Monoclinic Bi3SbTe4S2 from first principles

Bi3SbTe4S2 was built from Bi2Te2S (R-3m) by replacing 25% of the Bi by Sb in an ordered pattern.

How was it computed?
We optimised the atoms and lattice with plane-wave r2SCAN+D3(BJ) in our DFT code, keeping the symmetry. For comparison we relaxed it with the hybrid HSE06+D3(BJ) (VASP) and rVV10 (our DFT code).

Computing times, on virtual CPUs of a shared AMD EPYC server
Method | k-points | One run
r2SCAN+D3(BJ) (our DFT code) | 6×4×3 | 2.2 min on 1 CPU
rVV10 (our DFT code) | 6×4×3 | 98 s on 1 CPU
r2SCAN+D4 (VASP) | 6×4×3 | not given
MGGAC (VASP) | 6×4×3 | not given
HSE06+D3(BJ) (VASP) | 4×2×2 | not given
One run is the wall time to compute the 10-atom cell from scratch, at fixed geometry with those k-points, plus any analysis of its bands, orbitals and charges, which differs between methods. Semilocal runs correct the energies, forces and stresses of HSE06+D3(BJ) (VASP) for a coarse k-mesh, and a single run's time leaves them out.

Spin-orbit coupling is left out of the properties listed below, though the crystal holds Bi, Sb and Te. The formation energy's elemental references include the S8 molecule. HSE06+D3(BJ) (VASP): In tests on layered crystals, this functional made a layer's own lattice about 1% too small, and put the layers about 3% too close. The HSE06+D3(BJ) k-mesh is coarse, which can put its gap about 0.05 eV off.

Where are the atoms?
data_Bi3SbTe4S2
_symmetry_space_group_name_H-M 'Pm'
_symmetry_Int_Tables_number 6
_cell_length_a 7.337
_cell_length_b 4.227
_cell_length_c 10.409
_cell_angle_alpha 90
_cell_angle_beta 103.61
_cell_angle_gamma 90
loop_
_atom_site_label
_atom_site_fract_x
_atom_site_fract_y
_atom_site_fract_z
S1 0.9967 0 0.9962
S2 0.5036 0.5 0.9996
Te1 0.782 0 0.3443
Te2 0.2833 0.5 0.3469
Te3 0.2115 0 0.6588
Te4 0.7259 0.5 0.6564
Sb1 0.1041 0.5 0.8261
Bi1 0.6122 0 0.8334
Bi2 0.8896 0.5 0.1671
Bi3 0.3911 0 0.1713

What does the calculation predict?
Method | Band gap (eV) | Formation energy (eV/atom) | Volume per atom (Å³) | Bulk modulus (GPa)
r2SCAN+D3(BJ) | 0.54 | −0.325 | 31.38 | n/a
HSE06+D3(BJ) | 0.39 | −0.312 | 29.00 | n/a
rVV10 | 0.13 | −0.305 | 32.40 | 34

In r2SCAN+D3(BJ) the gap is direct in this ordered cell; the valence edge is mainly Te p. MGGAC in the program VASP disagrees on the band gap, giving 0.89 eV.

What is known of its stability?
At 0 K, r2SCAN+D3(BJ) finds no imaginary vibration at the zone centre.